Computed properties of Nb3CrAl2C2 (P3m1)

The starting structure is a calculated one from the Open Quantum Materials Database.

Our DFT code relaxed the cell in PBEsol, with our DFT code's soft PAW datasets, plane waves to 420 eV, Gaussian smearing of 0.1 eV. A copy was also relaxed with the hybrid HSE06 (our DFT code) and the machine-learned potential PET-OMat-S.

Computing times, on virtual CPUs of a shared AMD EPYC server
Method | k-points | One run
PBEsol (our DFT code) | 14×14×3 | 38 s on 1 CPU
r2SCAN (our DFT code) | 14×14×3 | 36 s on 1 CPU
MS0 (VASP) | 14×14×3 | not given
HSE06 (our DFT code) | 11×11×3 | 73 s on 4 CPUs
RPA@r2SCAN (VASP) | n/a | not given
PET-OMat-S | n/a | under 1 s on 1 CPU
One run is the wall time to compute the 8-atom cell from scratch, at fixed geometry with those k-points, plus any analysis of its bands, orbitals and charges, which differs between methods. The RPA's time for a cell covers about twenty starts of its program, on the primitive cell and several k-meshes, which count as one run.

The properties listed below are for a state with no moment on Cr. The formation energy's elemental references include diamond-cubic C. HSE06 tends to make a metal's bands too wide and its moments too large, so a GGA is often nearer to measurement. The density of states is a broadened average over interpolated bands, and can be 20% or more from the value at the Fermi level itself.

data_Nb3CrAl2C2
_symmetry_space_group_name_H-M 'P3m1'
_symmetry_Int_Tables_number 156
_cell_length_a 3.039
_cell_length_b 3.039
_cell_length_c 13.476
_cell_angle_alpha 90
_cell_angle_beta 90
_cell_angle_gamma 120
loop_
_atom_site_label
_atom_site_fract_x
_atom_site_fract_y
_atom_site_fract_z
C1 0.6667 0.3333 0.4267
C2 0.6667 0.3333 0.9046
Al1 0 0 0.6874
Al2 0.3333 0.6667 0.1668
Cr1 0.3333 0.6667 0.8359
Nb1 0 0 0.9997
Nb2 0 0 0.3334
Nb3 0.3333 0.6667 0.5198

Formation energy (eV/atom): PBEsol gives −0.463, HSE06 gives −0.381, PET-OMat-S gives −0.415
Volume per atom (Å³): PBEsol gives 13.47, HSE06 gives 13.49, PET-OMat-S gives 13.97
Bulk modulus (GPa): PBEsol gives 186, PET-OMat-S gives 160
Density of states at E_F (states/eV per atom): PBEsol gives 0.44, HSE06 gives 0.30

It has no band gap in PBEsol, and the states at the Fermi level are mainly Nb d and Cr d. It has none in HSE06 either.

At 0 K, PBEsol finds no imaginary vibration at the zone centre. The RPA's numerical error is about 5 meV per atom in a crystal with a clear gap and 15 in one without, or at times three times that, so it doesn't resolve smaller differences. Its formation energies count from magnetic elements whose own energies can be 0.1 to 0.2 eV per atom off. In RPA@r2SCAN (VASP), at the PBEsol geometry and so with some strain energy, this crystal's formation energy from the elements is −0.467 eV/atom.